Relaxed structures: HfAl3

Hydrostatic pressure was applied to HfAl3. The atoms and the lattice relaxed at each pressure.

HfAl3 (I4/mmm), at 2.5 GPa, relaxed in r2SCAN (VASP):
{"group": "I4/mmm", "cell": {"a": 3.947, "c": 16.926}, "sites": [["Al", "4c", 0, 0.5, 0], ["Al", "4d", 0, 0.5, 0.25], ["Al", "4e", 0, 0, 0.3748], ["Hf", "4e", 0, 0, 0.1195]]}

HfAl3 (I4/mmm), at 5 GPa, relaxed in r2SCAN (VASP):
{"group": "I4/mmm", "cell": {"a": 3.922, "c": 16.811}, "sites": [["Al", "4c", 0, 0.5, 0], ["Al", "4d", 0, 0.5, 0.25], ["Al", "4e", 0, 0, 0.3747], ["Hf", "4e", 0, 0, 0.1196]]}

HfAl3 (I4/mmm), at 10 GPa, relaxed in r2SCAN (VASP):
{"group": "I4/mmm", "cell": {"a": 3.879, "c": 16.605}, "sites": [["Al", "4c", 0, 0.5, 0], ["Al", "4d", 0, 0.5, 0.25], ["Al", "4e", 0, 0, 0.3744], ["Hf", "4e", 0, 0, 0.1196]]}
